Orthorhombic Ag7Cu from first principles

The starting structure is a calculated one from the Open Quantum Materials Database.

PBEsol: plane-wave DFT (our DFT code), gave the structure
HSE06: hybrid DFT (our DFT code), relaxed for itself
PET-MAD-S 1.6: machine-learned potential, relaxed for itself
r2SCAN: meta-GGA DFT (our DFT code), relaxed for itself

Computing times, on virtual CPUs of a shared AMD EPYC server
Method | k-points | One run
PBEsol (our DFT code) | 6×6×14 | 81 s on 1 CPU
r2SCAN (our DFT code) | 6×6×14 | 60 s on 1 CPU
r2SCAN-L (VASP) | 6×6×14 | not given
HISS (our DFT code) | 5×5×11 | 46 s on 8 CPUs
HSE06 (our DFT code) | 5×5×11 | 44 s on 8 CPUs
PET-MAD-S 1.6 | n/a | under 1 s on 1 CPU
One run is the wall time to compute the 8-atom cell from scratch, at fixed geometry with those k-points, plus any analysis of its bands, orbitals and charges, which differs between methods.

PBEsol: This metal's shear constants change too much with the k-mesh or smearing to give. HSE06 tends to make a metal's bands too wide and its moments too large, so a GGA is often nearer to measurement. The density of states is a broadened average over interpolated bands, and can be 20% or more from the value at the Fermi level itself.

data_Ag7Cu
_symmetry_space_group_name_H-M 'Cmmm'
_symmetry_Int_Tables_number 65
_cell_length_a 7.802
_cell_length_b 11.459
_cell_length_c 2.87
_cell_angle_alpha 90
_cell_angle_beta 90
_cell_angle_gamma 90
loop_
_atom_site_label
_atom_site_fract_x
_atom_site_fract_y
_atom_site_fract_z
Cu1 0 0 0
Ag1 0 0.5 0
Ag2 0 0.2549 0
Ag3 0.2369 0.1215 0.5

At 0 K, PBEsol finds no imaginary vibration at the zone centre. In PBEsol it is unstable against its elements.

Property | PBEsol | HSE06 | PET-MAD-S 1.6 | r2SCAN
Formation energy (eV/atom) | 0.038 | 0.028 | 0.046 | 0.043
Volume per atom (Å³) | 16.04 | 17.04 | 16.72 | 16.60
Bulk modulus (GPa) | 123 | n/a | 90 | 107
Density of states at E_F (states/eV per atom) | 0.25 | 0.22 | n/a | 0.24
Highest phonon at Γ (cm⁻¹) | 184 | n/a | 165 | 171

It has no band gap in PBEsol. It has none in HISS or HSE06 either.